Relaxed structures: Ti3Si5C8

In Ti3Si5C8, one C atom in 16 (site 3 of 8) was replaced by N, P or Ge. All runs used one cell of 32 atoms, in which the atoms and the lattice relaxed.

Ti3Si5C8 (Pm), relaxed in revPBE0:
{"group": "Pm", "cell": {"a": 5.513, "b": 3.167, "c": 10.419, "beta": 90.0}, "sites": [["C", "1a", 0.1655, 0, 0.2498], ["C", "1a", 0.5016, 0, 0.9882], ["C", "1a", 0.5133, 0, 0.5066], ["C", "1a", 0.8333, 0, 0.7487], ["C", "1b", 0.0008, 0.5, 0.9865], ["C", "1b", 0.3343, 0.5, 0.7462], ["C", "1b", 0.6656, 0.5, 0.2639], ["C", "1b", 0.986, 0.5, 0.5096], ["Si", "1a", 0.5023, 0, 0.6892], ["Si", "1a", 0.8339, 0, 0.9316], ["Si", "1b", 0.3343, 0.5, 0.9314], ["Si", "1b", 0.6671, 0.5, 0.4454], ["Si", "1b", 0.9992, 0.5, 0.6913], ["Ti", "1a", 0.1657, 0, 0.442], ["Ti", "1a", 0.5018, 0, 0.1884], ["Ti", "1b", 0.9954, 0.5, 0.1855]]}

Ti3Si5C8 (Pm), relaxed in HSE06:
{"group": "Pm", "cell": {"a": 5.497, "b": 3.159, "c": 10.387, "beta": 90.01}, "sites": [["C", "1a", 0.0008, 0, 0.0135], ["C", "1a", 0.3344, 0, 0.2538], ["C", "1a", 0.6654, 0, 0.7362], ["C", "1a", 0.986, 0, 0.4905], ["C", "1b", 0.1654, 0.5, 0.7502], ["C", "1b", 0.5015, 0.5, 0.0118], ["C", "1b", 0.5134, 0.5, 0.4934], ["C", "1b", 0.8334, 0.5, 0.2513], ["Si", "1a", 0.3343, 0, 0.0685], ["Si", "1a", 0.6671, 0, 0.5547], ["Si", "1a", 0.9994, 0, 0.3088], ["Si", "1b", 0.5023, 0.5, 0.3108], ["Si", "1b", 0.8339, 0.5, 0.0682], ["Ti", "1a", 0.9952, 0, 0.8144], ["Ti", "1b", 0.1659, 0.5, 0.5581], ["Ti", "1b", 0.5017, 0.5, 0.8117]]}

N substituting for C (site 3 of 8) in Ti3Si5C8 (Pm), 1 in 16, spin-polarized, relaxed in r2SCAN:
32
Lattice="0 -6.3167 0 -5.4797 -3.1583 -0.048 -0.0906 -3.1583 -10.4227" pbc="T T T"
Ti -5.548 -9.475 -8.554
Ti -2.85 -7.875 -8.47
Ti -2.85 -4.759 -8.47
Ti -0.086 -3.158 -8.506
C -1 -7.889 -7.793
C -1 -4.744 -7.793
C -3.719 -9.475 -7.709
C -3.792 -6.317 -7.634
Si -3.681 -9.475 -5.843
Ti -0.898 -7.935 -5.83
Si -3.663 -6.317 -5.791
Ti -0.898 -4.698 -5.83
C -5.433 -9.475 -5.173
C -2.833 -7.896 -5.173
C -2.833 -4.737 -5.173
N -5.354 -6.317 -5.061
Si -5.503 -9.475 -3.277
Si -2.758 -7.898 -3.273
Si -2.758 -4.735 -3.273
Si -5.465 -6.317 -3.238
C -4.581 -7.901 -2.677
C -1.856 -6.317 -2.669
C -4.581 -4.732 -2.677
C -1.832 -3.158 -2.689
Si -4.597 -7.9 -0.757
Si -4.597 -4.734 -0.757
Si -1.867 -6.317 -0.73
Si -1.858 -3.158 -0.733
C -2.783 -7.902 -0.165
C -0.04 -6.317 -0.172
C -2.783 -4.732 -0.165
C -0.036 -3.158 -0.173

N substituting for C (site 3 of 8) in Ti3Si5C8 (Pm), 1 in 16, spin-polarized, relaxed in PBEsol:
32
Lattice="0 -6.3024 0 -5.469 -3.1512 -0.0455 -0.0859 -3.1512 -10.3852" pbc="T T T"
Ti -5.533 -9.454 -8.517
Ti -0.082 -3.151 -8.481
Ti -2.844 -7.858 -8.438
Ti -2.844 -4.747 -8.438
C -0.996 -7.874 -7.769
C -0.996 -4.731 -7.769
C -3.713 -9.454 -7.688
C -3.784 -6.302 -7.617
Si -3.67 -9.454 -5.824
Ti -0.893 -7.917 -5.814
Si -3.652 -6.302 -5.774
Ti -0.893 -4.687 -5.814
C -5.428 -9.454 -5.157
C -2.821 -7.879 -5.159
C -2.821 -4.726 -5.159
N -5.35 -6.302 -5.05
Si -5.493 -9.454 -3.259
Si -2.75 -7.88 -3.258
Si -2.75 -4.725 -3.258
Si -5.455 -6.302 -3.221
C -4.569 -7.884 -2.665
C -1.852 -6.302 -2.656
C -4.569 -4.721 -2.665
C -1.828 -3.151 -2.675
Si -4.585 -7.881 -0.743
Si -1.862 -6.302 -0.719
Si -4.585 -4.724 -0.743
Si -1.851 -3.151 -0.722
C -2.774 -7.884 -0.155
C -0.039 -6.302 -0.169
C -2.774 -4.721 -0.155
C -0.034 -3.151 -0.166

N substituting for C (site 3 of 8) in Ti3Si5C8 (Pm), 1 in 16, spin-polarized, relaxed in revPBE0:
32
Lattice="0 -6.3242 0 -5.4831 -3.1621 -0.0515 -0.0974 -3.1621 -10.4156" pbc="T T T"
Ti -2.856 -7.88 -8.463
Ti -0.081 -6.324 -8.496
Ti -2.856 -4.768 -8.463
Ti -0.1 -3.162 -8.495
C -1.008 -7.896 -7.783
C -1.008 -4.752 -7.783
C -3.725 -9.486 -7.72
C -3.807 -6.324 -7.638
Si -3.683 -9.486 -5.847
Ti -0.896 -7.946 -5.827
Si -3.666 -6.324 -5.792
Ti -0.896 -4.702 -5.827
C -5.44 -9.486 -5.182
C -2.83 -7.906 -5.177
C -2.83 -4.743 -5.177
N -5.36 -6.324 -5.063
Si -5.507 -9.486 -3.277
Si -2.761 -7.908 -3.27
Si -2.761 -4.741 -3.27
Si -5.469 -6.324 -3.235
C -4.585 -7.912 -2.68
C -1.858 -6.324 -2.669
C -4.585 -4.737 -2.68
C -1.834 -3.162 -2.688
Si -4.601 -7.909 -0.76
Si -4.601 -4.74 -0.76
Si -1.872 -6.324 -0.73
Si -1.862 -3.162 -0.732
C -2.787 -7.911 -0.163
C -0.043 -6.324 -0.165
C -2.787 -4.737 -0.163
C -0.038 -3.162 -0.168

N substituting for C (site 3 of 8) in Ti3Si5C8 (Pm), 1 in 16, spin-polarized, relaxed in HSE06:
32
Lattice="0 -6.3067 0 -5.4677 -3.1534 -0.0521 -0.0985 -3.1534 -10.3839" pbc="T T T"
Ti -0.08 -6.307 -8.47
Ti -0.1 -3.153 -8.471
Ti -2.849 -7.859 -8.437
Ti -2.849 -4.755 -8.437
C -1.005 -7.875 -7.76
C -1.005 -4.738 -7.76
C -3.716 -9.46 -7.697
C -3.798 -6.307 -7.617
Si -3.673 -9.46 -5.831
Ti -0.894 -7.924 -5.809
Si -3.656 -6.307 -5.776
Ti -0.894 -4.689 -5.809
C -5.426 -9.46 -5.167
C -2.823 -7.884 -5.163
C -2.823 -4.729 -5.163
N -5.345 -6.307 -5.049
Si -5.492 -9.46 -3.267
Si -2.753 -7.886 -3.26
Si -2.753 -4.727 -3.26
Si -5.454 -6.307 -3.226
C -4.572 -7.89 -2.672
C -1.854 -6.307 -2.661
C -4.572 -4.724 -2.672
C -1.83 -3.153 -2.68
Si -4.589 -7.887 -0.757
Si -4.589 -4.727 -0.757
Si -1.868 -6.307 -0.727
Si -1.857 -3.153 -0.728
C -2.78 -7.889 -0.162
C -0.044 -6.307 -0.166
C -2.78 -4.724 -0.162
C -0.038 -3.153 -0.168

P substituting for C (site 3 of 8) in Ti3Si5C8 (Pm), 1 in 16, spin-polarized, relaxed in r2SCAN:
32
Lattice="0 -6.3644 0 -5.5383 -3.1822 0.0229 0.0423 -3.1822 -10.6453" pbc="T T T"
Ti -5.435 -9.547 -8.714
Ti -2.72 -7.986 -8.686
Ti -2.72 -4.743 -8.686
Ti -5.408 -6.364 -8.646
C -0.856 -7.962 -8.111
C -0.856 -4.767 -8.111
C -3.631 -9.547 -7.783
C -3.509 -6.364 -7.809
Ti -1.082 -7.747 -6.116
Ti -1.082 -4.982 -6.116
Si -3.718 -9.547 -5.868
Si -3.482 -6.364 -5.94
C -5.466 -9.547 -5.156
C -2.845 -7.991 -5.168
P -5.513 -6.364 -5.174
C -2.845 -4.738 -5.168
Si -2.776 -7.953 -3.265
Si 0.005 -6.364 -3.291
Si -2.776 -4.776 -3.265
Si 0.002 -3.182 -2.993
C -1.842 -6.364 -2.674
C -4.602 -7.979 -2.6
C -4.602 -4.75 -2.6
C -1.874 -3.182 -2.626
Si -4.605 -7.975 -0.689
Si -1.834 -6.364 -0.722
Si -4.605 -4.754 -0.689
Si -1.862 -3.182 -0.693
C -5.528 -6.364 -0.167
C -5.53 -9.547 -0.105
C -2.77 -7.948 -0.129
C -2.77 -4.781 -0.129

P substituting for C (site 3 of 8) in Ti3Si5C8 (Pm), 1 in 16, spin-polarized, relaxed in PBEsol (doubtful):
32
Lattice="0 -6.3432 0 -5.5181 -3.1716 0.0383 0.072 -3.1716 -10.6092" pbc="T T T"
Ti -5.369 -9.515 -8.677
Ti -2.681 -7.956 -8.656
Ti -2.681 -4.731 -8.656
Ti -5.356 -6.343 -8.587
C -0.822 -7.926 -8.076
C -0.822 -4.761 -8.076
C -3.574 -9.515 -7.754
C -3.466 -6.343 -7.777
Ti -1.061 -7.734 -6.102
Ti -1.061 -4.952 -6.102
Si -3.686 -9.515 -5.854
Si -3.462 -6.343 -5.915
P 0.012 -3.172 -5.165
C -5.449 -9.515 -5.149
C -2.825 -7.96 -5.145
C -2.825 -4.726 -5.145
Si 0.001 -6.343 -3.284
Si -2.763 -7.926 -3.245
Si -2.763 -4.76 -3.245
Si 0 -3.172 -2.943
C -1.832 -6.343 -2.66
C -4.581 -7.958 -2.581
C -4.581 -4.728 -2.581
C -1.871 -3.172 -2.61
Si -4.583 -7.953 -0.662
Si -1.819 -6.343 -0.708
Si -4.583 -4.733 -0.662
Si -1.853 -3.172 -0.677
C -5.503 -6.343 -0.162
C -5.506 -9.515 -0.077
C -2.752 -7.92 -0.123
C -2.752 -4.767 -0.123

P substituting for C (site 3 of 8) in Ti3Si5C8 (Pm), 1 in 16, spin-polarized, relaxed in revPBE0:
32
Lattice="0 -6.3737 0 -5.5437 -3.1868 0.022 0.0407 -3.1868 -10.6446" pbc="T T T"
Ti -5.449 -9.56 -8.708
Ti -2.72 -7.999 -8.687
Ti -2.72 -4.748 -8.687
Ti -5.415 -6.374 -8.646
C -0.858 -7.98 -8.119
C -0.858 -4.768 -8.119
C -3.64 -9.56 -7.793
C -3.507 -6.374 -7.818
Ti -1.101 -7.746 -6.117
Ti -1.101 -5.001 -6.117
Si -3.731 -9.56 -5.864
Si -3.487 -6.374 -5.937
C -5.48 -9.56 -5.156
C -2.847 -8.012 -5.167
P -5.513 -6.374 -5.184
C -2.847 -4.735 -5.167
Si -2.779 -7.966 -3.262
Si 0.007 -6.374 -3.29
Si -2.779 -4.782 -3.262
Si 0.006 -3.187 -3.003
C -1.843 -6.374 -2.672
C -4.606 -7.99 -2.598
C -4.606 -4.757 -2.598
C -1.871 -3.187 -2.625
Si -4.608 -7.986 -0.691
Si -1.833 -6.374 -0.724
Si -4.608 -4.762 -0.691
Si -1.86 -3.187 -0.695
C -5.531 -6.374 -0.156
C -5.532 -9.56 -0.097
C -2.771 -7.96 -0.124
C -2.771 -4.787 -0.124

P substituting for C (site 3 of 8) in Ti3Si5C8 (Pm), 1 in 16, spin-polarized, relaxed in HSE06:
32
Lattice="0 -6.3547 0 -5.5261 -3.1773 0.0305 0.057 -3.1773 -10.6151" pbc="T T T"
Ti -5.409 -9.532 -8.675
Ti -2.691 -7.977 -8.663
Ti -2.691 -4.733 -8.663
Ti -5.374 -6.355 -8.609
C -0.835 -7.956 -8.098
C -0.835 -4.753 -8.098
C -3.606 -9.532 -7.765
C -3.468 -6.355 -7.787
Ti -1.105 -7.723 -6.106
Ti -1.105 -4.987 -6.106
Si -3.476 -6.355 -5.91
Si -3.718 -9.532 -5.84
P 0.025 -3.177 -5.194
C -5.466 -9.532 -5.139
C -2.84 -7.989 -5.143
C -2.84 -4.72 -5.143
Si 0.007 -6.355 -3.285
Si -2.769 -7.942 -3.246
Si -2.769 -4.767 -3.246
Si 0.008 -3.177 -2.994
C -1.834 -6.355 -2.661
C -4.59 -7.968 -2.584
C -4.59 -4.742 -2.584
C -1.862 -3.177 -2.614
Si -4.589 -7.963 -0.681
Si -1.821 -6.355 -0.717
Si -4.589 -4.747 -0.681
Si -1.848 -3.177 -0.69
C -5.508 -9.532 -0.084
C -2.756 -7.936 -0.121
C -5.507 -6.355 -0.146
C -2.756 -4.773 -0.121

Ge substituting for C (site 3 of 8) in Ti3Si5C8 (Pm), 1 in 16, relaxed in r2SCAN:
32
Lattice="0 -6.3918 0 -5.5434 -3.1959 0.05 0.094 -3.1959 -10.6743" pbc="T T T"
Ti -5.386 -9.588 -8.717
Ti -2.665 -8.017 -8.716
Ti -2.665 -4.767 -8.716
Ti -5.379 -6.392 -8.601
C -0.809 -7.973 -8.126
C -0.809 -4.811 -8.126
C -3.464 -6.392 -7.874
C -3.574 -9.588 -7.796
Ti -1.077 -7.758 -6.125
Ti -1.077 -5.025 -6.125
Si -3.41 -6.392 -5.997
Si -3.686 -9.588 -5.875
C -5.451 -9.588 -5.168
C -2.822 -8.037 -5.159
C -2.822 -4.747 -5.159
Ge 0.037 -3.196 -5.224
Si -2.781 -7.989 -3.254
Si 0.004 -6.392 -3.303
Si -2.781 -4.795 -3.254
Si -0.01 -3.196 -2.96
C -1.842 -6.392 -2.674
C -4.607 -8.02 -2.57
C -4.607 -4.764 -2.57
C -1.888 -3.196 -2.603
Si -4.601 -8.014 -0.659
Si -1.823 -6.392 -0.716
Si -4.601 -4.769 -0.659
Si -1.86 -3.196 -0.68
C -2.758 -7.977 -0.119
C -5.521 -6.392 -0.14
C -2.758 -4.806 -0.119
C -5.525 -9.588 -0.05

Ge substituting for C (site 3 of 8) in Ti3Si5C8 (Pm), 1 in 16, relaxed in PBEsol:
32
Lattice="0 -6.3733 0 -5.5199 -3.1867 0.0641 0.121 -3.1867 -10.6447" pbc="T T T"
Ti -5.326 -9.56 -8.679
Ti -2.622 -7.996 -8.697
Ti -2.622 -4.751 -8.697
Ti -5.315 -6.373 -8.547
C -0.772 -7.949 -8.111
C -0.772 -4.798 -8.111
C -3.518 -9.56 -7.77
C -3.399 -6.373 -7.843
Ti -1.082 -7.73 -6.129
Ti -1.082 -5.017 -6.129
Si -3.384 -6.373 -5.969
Si -3.663 -9.56 -5.855
C -5.433 -9.56 -5.155
Ge 0.019 -3.187 -5.202
C -2.807 -8.013 -5.132
C -2.807 -4.733 -5.132
Si 0.001 -6.373 -3.301
Si -2.768 -7.966 -3.233
Si -2.768 -4.781 -3.233
Si -0.008 -3.187 -2.919
C -1.83 -6.373 -2.659
C -4.586 -8.001 -2.551
C -4.586 -4.745 -2.551
C -1.882 -3.187 -2.589
Si -1.804 -6.373 -0.704
Si -1.846 -3.187 -0.665
Si -4.576 -7.995 -0.635
Si -4.576 -4.752 -0.635
C -2.736 -7.952 -0.114
C -5.489 -6.373 -0.13
C -2.736 -4.794 -0.114
C -5.493 -9.56 -0.019

Ge substituting for C (site 3 of 8) in Ti3Si5C8 (Pm), 1 in 16, relaxed in revPBE0:
32
Lattice="0 -6.4005 0 -5.5484 -3.2002 0.0443 0.083 -3.2002 -10.6763" pbc="T T T"
Ti -5.41 -9.601 -8.727
Ti -2.679 -8.026 -8.719
Ti -2.679 -4.775 -8.719
Ti -5.403 -6.4 -8.61
C -0.824 -7.984 -8.13
C -0.824 -4.817 -8.13
C -3.486 -6.4 -7.895
C -3.596 -9.601 -7.815
Ti -1.075 -7.769 -6.125
Ti -1.075 -5.032 -6.125
Si -3.421 -6.4 -6.01
Si -3.693 -9.601 -5.886
C -5.461 -9.601 -5.177
C -2.816 -8.052 -5.171
C -2.816 -4.749 -5.171
Ge 0.033 -3.2 -5.209
Si -2.784 -8.001 -3.258
Si 0.004 -6.4 -3.301
Si -2.784 -4.8 -3.258
Si -0.01 -3.2 -2.946
C -1.844 -6.4 -2.675
C -4.61 -8.033 -2.573
C -4.61 -4.768 -2.573
C -1.892 -3.2 -2.602
Si -4.605 -8.027 -0.665
Si -1.826 -6.4 -0.719
Si -4.605 -4.774 -0.665
Si -1.866 -3.2 -0.681
C -2.762 -7.987 -0.114
C -5.527 -6.4 -0.144
C -2.762 -4.813 -0.114
C -5.532 -9.601 -0.049

Ge substituting for C (site 3 of 8) in Ti3Si5C8 (Pm), 1 in 16, relaxed in HSE06:
32
Lattice="0 -6.3817 0 -5.5313 -3.1908 0.0466 0.0876 -3.1908 -10.6437" pbc="T T T"
Ti -5.386 -9.573 -8.697
Ti -2.665 -8.003 -8.693
Ti -2.665 -4.76 -8.693
Ti -5.379 -6.382 -8.578
C -0.815 -7.96 -8.105
C -0.815 -4.804 -8.105
C -3.467 -6.382 -7.868
C -3.577 -9.573 -7.789
Ti -1.073 -7.745 -6.108
Ti -1.073 -5.018 -6.108
Si -3.408 -6.382 -5.99
Si -3.68 -9.573 -5.867
C -5.444 -9.573 -5.161
C -2.809 -8.026 -5.153
C -2.809 -4.737 -5.153
Ge 0.031 -3.191 -5.195
Si 0.003 -6.382 -3.292
Si -2.775 -7.977 -3.246
Si -2.775 -4.786 -3.246
Si -0.01 -3.191 -2.934
C -1.838 -6.382 -2.666
C -4.596 -8.009 -2.563
C -4.596 -4.754 -2.563
C -1.886 -3.191 -2.593
Si -4.59 -8.004 -0.659
Si -1.819 -6.382 -0.715
Si -4.59 -4.76 -0.659
Si -1.859 -3.191 -0.677
C -2.752 -7.964 -0.114
C -5.509 -6.382 -0.142
C -2.752 -4.8 -0.114
C -5.514 -9.573 -0.045
